Relaxed structures: ZrPd6Bi

One point defect at a time was put into ZrPd6Bi: Bi-on-Zr antisite; Zr-on-Pd antisite (next to 8 Pd and 4 Zr); Pd-on-Bi antisite. The perfect cell has 32 atoms. Its lattice was held, and the atoms relaxed.

ZrPd6Bi (P4/mmm), relaxed in r2SCAN+SOC:
{"group": "P4/mmm", "cell": {"a": 4.042, "c": 8.151}, "sites": [["Bi", "1b", 0, 0, 0.5], ["Pd", "1c", 0.5, 0.5, 0], ["Pd", "1d", 0.5, 0.5, 0.5], ["Pd", "4i", 0, 0.5, 0.2375], ["Zr", "1a", 0, 0, 0]]}

A neutral Bi-on-Zr antisite in ZrPd6Bi (P4/mmm), 32-atom cell, relaxed in r2SCAN:
{"group": "I4/mmm", "cell": {"a": 8.088, "c": 16.269}, "sites": [["Bi", "2a", 0, 0, 0], ["Bi", "4d", 0, 0.5, 0.25], ["Bi", "4e", 0, 0, 0.2499], ["Pd", "8f", 0.25, 0.25, 0.25], ["Pd", "8h", 0.2455, 0.2455, 0.5], ["Pd", "16n", 0, 0.2492, 0.3806], ["Pd", "16n", 0, 0.2566, 0.1216], ["Zr", "2b", 0, 0, 0.5], ["Zr", "4c", 0, 0.5, 0]]}

A neutral Bi-on-Zr antisite in ZrPd6Bi (P4/mmm), 32-atom cell, relaxed in PBEsol:
{"group": "I4/mmm", "cell": {"a": 8.023, "c": 16.133}, "sites": [["Bi", "2a", 0, 0, 0], ["Bi", "4d", 0, 0.5, 0.25], ["Bi", "4e", 0, 0, 0.2497], ["Pd", "8f", 0.25, 0.25, 0.25], ["Pd", "8h", 0.2456, 0.2456, 0.5], ["Pd", "16n", 0, 0.2494, 0.3803], ["Pd", "16n", 0, 0.2561, 0.1219], ["Zr", "2b", 0, 0, 0.5], ["Zr", "4c", 0, 0.5, 0]]}

A neutral Zr-on-Pd antisite (next to 8 Pd and 4 Zr) in ZrPd6Bi (P4/mmm), 32-atom cell, relaxed in r2SCAN:
{"group": "I4/mmm", "cell": {"a": 8.088, "c": 16.269}, "sites": [["Bi", "8f", 0.25, 0.25, 0.25], ["Pd", "2a", 0, 0, 0], ["Pd", "4c", 0, 0.5, 0], ["Pd", "4d", 0, 0.5, 0.25], ["Pd", "4e", 0, 0, 0.2544], ["Pd", "16n", 0, 0.2501, 0.1216], ["Pd", "16n", 0, 0.2515, 0.3847], ["Zr", "2b", 0, 0, 0.5], ["Zr", "8h", 0.2344, 0.2344, 0]]}

A neutral Zr-on-Pd antisite (next to 8 Pd and 4 Zr) in ZrPd6Bi (P4/mmm), 32-atom cell, relaxed in PBEsol:
{"group": "I4/mmm", "cell": {"a": 8.023, "c": 16.133}, "sites": [["Bi", "8f", 0.25, 0.25, 0.25], ["Pd", "2a", 0, 0, 0], ["Pd", "4c", 0, 0.5, 0], ["Pd", "4d", 0, 0.5, 0.25], ["Pd", "4e", 0, 0, 0.2536], ["Pd", "16n", 0, 0.2498, 0.1217], ["Pd", "16n", 0, 0.2522, 0.3828], ["Zr", "2b", 0, 0, 0.5], ["Zr", "8h", 0.2368, 0.2368, 0]]}

A neutral Pd-on-Bi antisite in ZrPd6Bi (P4/mmm), 32-atom cell, relaxed in r2SCAN:
{"group": "I4/mmm", "cell": {"a": 8.088, "c": 16.269}, "sites": [["Bi", "2b", 0, 0, 0.5], ["Bi", "4c", 0, 0.5, 0], ["Pd", "2a", 0, 0, 0], ["Pd", "8f", 0.25, 0.25, 0.25], ["Pd", "8h", 0.2447, 0.2447, 0], ["Pd", "16n", 0, 0.246, 0.1291], ["Pd", "16n", 0, 0.2499, 0.37], ["Zr", "4d", 0, 0.5, 0.25], ["Zr", "4e", 0, 0, 0.2477]]}

A neutral Pd-on-Bi antisite in ZrPd6Bi (P4/mmm), 32-atom cell, relaxed in PBEsol:
{"group": "I4/mmm", "cell": {"a": 8.023, "c": 16.133}, "sites": [["Bi", "2b", 0, 0, 0.5], ["Bi", "4c", 0, 0.5, 0], ["Pd", "2a", 0, 0, 0], ["Pd", "8f", 0.25, 0.25, 0.25], ["Pd", "8h", 0.2442, 0.2442, 0], ["Pd", "16n", 0, 0.2457, 0.1286], ["Pd", "16n", 0, 0.2501, 0.3704], ["Zr", "4d", 0, 0.5, 0.25], ["Zr", "4e", 0, 0, 0.2481]]}

A neutral Pd-on-Bi antisite in ZrPd6Bi (P4/mmm), 32-atom cell, relaxed in r2SCAN+SOC:
{"group": "I4/mmm", "cell": {"a": 8.084, "c": 16.301}, "sites": [["Bi", "2b", 0, 0, 0.5], ["Bi", "4c", 0, 0.5, 0], ["Pd", "2a", 0, 0, 0], ["Pd", "8f", 0.25, 0.25, 0.25], ["Pd", "8h", 0.2443, 0.2443, 0], ["Pd", "16n", 0, 0.2458, 0.1291], ["Pd", "16n", 0, 0.25, 0.3696], ["Zr", "4d", 0, 0.5, 0.25], ["Zr", "4e", 0, 0, 0.2477]]}
